Relaxed structures: CaZn2Sb2

In CaZn2Sb2, every Ca atom was replaced by Sr or Cd. Each began in the structure of CaZn2Sb2, and the atoms and the lattice relaxed within its symmetry.

CaZn2Sb2 (P-3m1), relaxed in r2SCAN (VASP):
{"group": "P-3m1", "cell": {"a": 4.444, "c": 7.47}, "sites": [["Ca", "1a", 0, 0, 0], ["Sb", "2d", "1/3", "2/3", 0.2591], ["Zn", "2d", "1/3", "2/3", 0.6331]]}

CaZn2Sb2 (P-3m1), relaxed in PBEsol (SIESTA):
{"group": "P-3m1", "cell": {"a": 4.43, "c": 7.269}, "sites": [["Ca", "1a", 0, 0, 0], ["Sb", "2d", "1/3", "2/3", 0.2558], ["Zn", "2d", "1/3", "2/3", 0.637]]}

SrZn2Sb2 (P-3m1), relaxed in PBEsol (SIESTA):
{"group": "P-3m1", "cell": {"a": 4.491, "c": 7.512}, "sites": [["Sb", "2d", "1/3", "2/3", 0.2686], ["Sr", "1a", 0, 0, 0], ["Zn", "2d", "1/3", "2/3", 0.6388]]}

CdZn2Sb2 (P-3m1), relaxed in r2SCAN (VASP):
{"group": "P-3m1", "cell": {"a": 4.325, "c": 7.45}, "sites": [["Cd", "1a", 0, 0, 0], ["Sb", "2d", "1/3", "2/3", 0.242], ["Zn", "2d", "1/3", "2/3", 0.6114]]}

CdZn2Sb2 (P-3m1), relaxed in PBE (VASP):
{"group": "P-3m1", "cell": {"a": 4.363, "c": 7.553}, "sites": [["Cd", "1a", 0, 0, 0], ["Sb", "2d", "1/3", "2/3", 0.2406], ["Zn", "2d", "1/3", "2/3", 0.609]]}

CdZn2Sb2 (P-3m1), relaxed in PBEsol (SIESTA):
{"group": "P-3m1", "cell": {"a": 4.242, "c": 7.364}, "sites": [["Cd", "1a", 0, 0, 0], ["Sb", "2d", "1/3", "2/3", 0.2355], ["Zn", "2d", "1/3", "2/3", 0.5998]]}

SrZn2Sb2 (P-3m1), held on the lattice of CaZn2Sb2, relaxed in r2SCAN (VASP):
{"group": "P-3m1", "cell": {"a": 4.444, "c": 7.47}, "sites": [["Sb", "2d", "1/3", "2/3", 0.2683], ["Sr", "1a", 0, 0, 0], ["Zn", "2d", "1/3", "2/3", 0.6352]]}

SrZn2Sb2 (P-3m1), held on the lattice of CaZn2Sb2, relaxed in PBE (VASP):
{"group": "P-3m1", "cell": {"a": 4.495, "c": 7.477}, "sites": [["Sb", "2d", "1/3", "2/3", 0.2667], ["Sr", "1a", 0, 0, 0], ["Zn", "2d", "1/3", "2/3", 0.6369]]}

SrZn2Sb2 (P-3m1), held on the lattice of CaZn2Sb2, relaxed in PBEsol (SIESTA):
{"group": "P-3m1", "cell": {"a": 4.43, "c": 7.27}, "sites": [["Sb", "2d", "1/3", "2/3", 0.2657], ["Sr", "1a", 0, 0, 0], ["Zn", "2d", "1/3", "2/3", 0.6417]]}
